Relaxed structures: TiTaPt2Al4

In TiTaPt2Al4, a fraction x of the Al atoms was replaced by Cu. Every composition used one cell of 16 atoms with 8 of these sites, and the atoms and the lattice relaxed.

TiTaPt2Al4 (Pmm2), relaxed in r2SCAN (VASP):
{"group": "Pmm2", "cell": {"a": 3.691, "b": 3.942, "c": 8.488}, "sites": [["Al", "1b", 0, 0.5, 0.7446], ["Al", "1c", 0.5, 0, 0.2526], ["Al", "1c", 0.5, 0, 0.7435], ["Al", "1d", 0.5, 0.5, 0.0149], ["Pt", "1a", 0, 0, 0.4984], ["Pt", "1b", 0, 0.5, 0.2549], ["Ta", "1a", 0, 0, 0.9988], ["Ti", "1d", 0.5, 0.5, 0.4923]]}

TiTaPt2Al4 (Pmm2), relaxed in PBEsol (GPAW):
{"group": "Pmm2", "cell": {"a": 3.708, "b": 3.932, "c": 8.423}, "sites": [["Al", "1a", 0, 0, 0.2533], ["Al", "1a", 0, 0, 0.7426], ["Al", "1b", 0, 0.5, 0.0146], ["Al", "1d", 0.5, 0.5, 0.7432], ["Pt", "1c", 0.5, 0, 0.499], ["Pt", "1d", 0.5, 0.5, 0.2565], ["Ta", "1c", 0.5, 0, 0], ["Ti", "1b", 0, 0.5, 0.4908]]}

Ti2Ta2Pt4Al5Cu3 (Fmm2), relaxed in PBEsol (GPAW):
{"group": "Fmm2", "cell": {"a": 7.641, "b": 8.102, "c": 15.135}, "sites": [["Al", "4a", 0, 0, 0.3798], ["Al", "4a", 0, 0, 0.6191], ["Al", "4a", 0, 0, 0.8794], ["Al", "8c", 0, 0.2469, 0.2513], ["Cu", "4a", 0, 0, 0.1264], ["Cu", "8b", 0.25, 0.25, 0.375], ["Pt", "8b", 0.25, 0.25, 0.123], ["Pt", "8d", 0.2452, 0, 0.4896], ["Ta", "8d", 0.248, 0, 0.7521], ["Ti", "8c", 0, 0.2369, 0.0066]]}

Ti2Ta2Pt4Al3Cu5 (Fmm2), relaxed in PBEsol (GPAW):
{"group": "Fmm2", "cell": {"a": 7.841, "b": 7.931, "c": 14.708}, "sites": [["Al", "4a", 0, 0, 0.5026], ["Al", "8c", 0, 0.2374, 0.8712], ["Cu", "4a", 0, 0, 0.9905], ["Cu", "8d", 0.2381, 0, 0.1264], ["Cu", "8d", 0.246, 0, 0.3796], ["Pt", "8b", 0.25, 0.25, 0.2625], ["Pt", "8c", 0, 0.2493, 0.1228], ["Ta", "8b", 0.25, 0.25, 0.0002], ["Ti", "4a", 0, 0, 0.246], ["Ti", "4a", 0, 0, 0.7355]]}

TiTaPt2AlCu3 (Pmm2), relaxed in PBEsol (GPAW):
{"group": "Pmm2", "cell": {"a": 3.837, "b": 3.904, "c": 7.531}, "sites": [["Al", "1b", 0, 0.5, 0.7494], ["Cu", "1c", 0.5, 0, 0.2549], ["Cu", "1c", 0.5, 0, 0.7597], ["Cu", "1d", 0.5, 0.5, 0.9785], ["Pt", "1a", 0, 0, 0.5234], ["Pt", "1b", 0, 0.5, 0.2452], ["Ta", "1a", 0, 0, 0.0072], ["Ti", "1d", 0.5, 0.5, 0.4816]]}

TiTaPt2Cu4 (Pmm2), relaxed in r2SCAN (VASP):
{"group": "Pmm2", "cell": {"a": 3.735, "b": 3.868, "c": 7.637}, "sites": [["Cu", "1b", 0, 0.5, 0.7531], ["Cu", "1c", 0.5, 0, 0.2545], ["Cu", "1c", 0.5, 0, 0.7572], ["Cu", "1d", 0.5, 0.5, 0.9804], ["Pt", "1a", 0, 0, 0.5151], ["Pt", "1b", 0, 0.5, 0.2413], ["Ta", "1a", 0, 0, 0.9973], ["Ti", "1d", 0.5, 0.5, 0.5011]]}

TiTaPt2Cu4 (Pmm2), relaxed in PBEsol (GPAW):
{"group": "Pmm2", "cell": {"a": 3.731, "b": 3.847, "c": 7.59}, "sites": [["Cu", "1b", 0, 0.5, 0.7526], ["Cu", "1c", 0.5, 0, 0.2541], ["Cu", "1c", 0.5, 0, 0.7561], ["Cu", "1d", 0.5, 0.5, 0.982], ["Pt", "1a", 0, 0, 0.514], ["Pt", "1b", 0, 0.5, 0.2428], ["Ta", "1a", 0, 0, 0.9968], ["Ti", "1d", 0.5, 0.5, 0.5016]]}
